Relaxed structures: Fe2Al

In Fe2Al, a fraction x of the Fe atoms was replaced by Mo. Every composition used one cell of 6 atoms with 4 of these sites, and the atoms and the lattice relaxed.

Fe2Al (P-3m1), spin-polarized, relaxed in GAM (VASP):
{"group": "P-3m1", "cell": {"a": 4.133, "c": 2.569}, "sites": [["Al", "1a", 0, 0, 0], ["Fe", "2d", "1/3", "2/3", 0.6416]]}

Fe2Al (P-3m1), spin-polarized, relaxed in HSEsol (our DFT code):
{"group": "P-3m1", "cell": {"a": 4.105, "c": 2.547}, "sites": [["Al", "1a", 0, 0, 0], ["Fe", "2d", "1/3", "2/3", 0.6254]]}

Fe3MoAl2 (P3m1), spin-polarized, relaxed in PBEsol (our DFT code):
{"group": "P3m1", "cell": {"a": 4.067, "c": 5.232}, "sites": [["Al", "1a", 0, 0, 0.4943], ["Al", "1a", 0, 0, 0.9772], ["Fe", "1b", "1/3", "2/3", 0.696], ["Fe", "1c", "2/3", "1/3", 0.3223], ["Fe", "1c", "2/3", "1/3", 0.8155], ["Mo", "1b", "1/3", "2/3", 0.1946]]}

Fe3MoAl2 (P3m1), spin-polarized, relaxed in HSE06 (our DFT code):
{"group": "P3m1", "cell": {"a": 4.224, "c": 5.309}, "sites": [["Al", "1a", 0, 0, 0.4869], ["Al", "1a", 0, 0, 0.9858], ["Fe", "1b", "1/3", "2/3", 0.6931], ["Fe", "1c", "2/3", "1/3", 0.3273], ["Fe", "1c", "2/3", "1/3", 0.8173], ["Mo", "1b", "1/3", "2/3", 0.1895]]}

FeMoAl (P-3m1), spin-polarized, not the ground state, relaxed in PBEsol (our DFT code):
{"group": "P-3m1", "cell": {"a": 4.16, "c": 5.357}, "sites": [["Al", "1a", 0, 0, 0], ["Al", "1b", 0, 0, 0.5], ["Fe", "2d", "1/3", "2/3", 0.6911], ["Mo", "2d", "1/3", "2/3", 0.1992]]}

FeMoAl (P-3m1), spin-polarized, not the ground state, relaxed in GAM (VASP):
{"group": "P-3m1", "cell": {"a": 4.253, "c": 5.368}, "sites": [["Al", "1a", 0, 0, 0], ["Al", "1b", 0, 0, 0.5], ["Fe", "2d", "1/3", "2/3", 0.6781], ["Mo", "2d", "1/3", "2/3", 0.1847]]}

FeMo3Al2 (P3m1), spin-polarized, not the ground state, relaxed in PBEsol (our DFT code):
{"group": "P3m1", "cell": {"a": 4.295, "c": 5.359}, "sites": [["Al", "1b", "1/3", "2/3", 0.4849], ["Al", "1b", "1/3", "2/3", 0.9893], ["Fe", "1a", 0, 0, 0.3234], ["Mo", "1a", 0, 0, 0.8173], ["Mo", "1c", "2/3", "1/3", 0.1918], ["Mo", "1c", "2/3", "1/3", 0.6932]]}

Mo2Al (P-3m1), relaxed in GAM (VASP):
{"group": "P-3m1", "cell": {"a": 4.426, "c": 2.709}, "sites": [["Al", "1a", 0, 0, 0], ["Mo", "2d", "1/3", "2/3", 0.6351]]}

Mo2Al (P-3m1), relaxed in HSEsol (our DFT code):
{"group": "P-3m1", "cell": {"a": 4.375, "c": 2.693}, "sites": [["Al", "1a", 0, 0, 0], ["Mo", "2d", "1/3", "2/3", 0.6229]]}
